Relaxed structures: LiPO2H2

Sheets with different numbers of (001) layers were taken from layered LiPO2H2, stacked as in the bulk. Each sheet stands free in vacuum, and its atoms and in-plane lattice relaxed.

LiPO2H2 (C2/m), relaxed in PBE+D3(BJ) (Quantum ESPRESSO):
{"group": "C2/m", "cell": {"a": 9.433, "b": 5.257, "c": 6.215, "beta": 110.04}, "sites": [["H", "8j", 0.1448, 0.2125, 0.5633], ["Li", "4g", 0, 0.2502, 0], ["O", "4i", 0.0936, 0, 0.8669], ["O", "4i", 0.1408, 0.5, 0.1792], ["P", "4i", 0.1883, 0, 0.7125]]}

A sheet of LiPO2H2 (C2/m), 1 layer, relaxed in PBE+D3(BJ) (Quantum ESPRESSO):
12
Lattice="5.2952 -0.0606 0 -2.5539 4.5914 0 0 0 18.0991" pbc="T T F"
H 2.531 0.127 6.412
H 1.442 2.083 6.412
P 2.028 1.128 7.291
O 3.202 1.781 7.992
O 0.927 0.515 8.132
Li -0.639 1.149 9.05
Li -1.915 3.443 9.05
O 1.815 4.015 9.967
O -0.46 2.75 10.107
P 0.714 3.403 10.809
H 1.299 2.448 11.687
H 0.211 4.404 11.687

A sheet of LiPO2H2 (C2/m), 2 layers, relaxed in PBE+D3(BJ) (Quantum ESPRESSO):
24
Lattice="5.3427 -0.03 0 -2.5503 4.585 0 0 0 23.907" pbc="T T F"
H 2.552 0.139 6.342
H 1.464 2.095 6.342
P 2.062 1.147 7.219
O 3.247 1.806 7.896
O 0.971 0.54 8.079
Li -0.633 1.15 8.946
Li -1.907 3.44 8.946
O 1.833 4.021 9.807
O -0.445 2.754 9.998
P 0.744 3.416 10.673
H 1.346 2.472 11.548
H 0.26 4.425 11.548
H -0.388 1.062 12.359
H -1.852 3.695 12.359
P 0.214 0.119 13.234
O 1.403 0.78 13.909
O 1.918 4.069 14.1
Li 2.865 0.094 14.961
Li 1.591 2.384 14.961
O -0.013 2.994 15.828
O 3.054 1.699 16.011
P -1.104 2.388 16.688
H -0.506 1.44 17.565
H -1.594 3.396 17.565
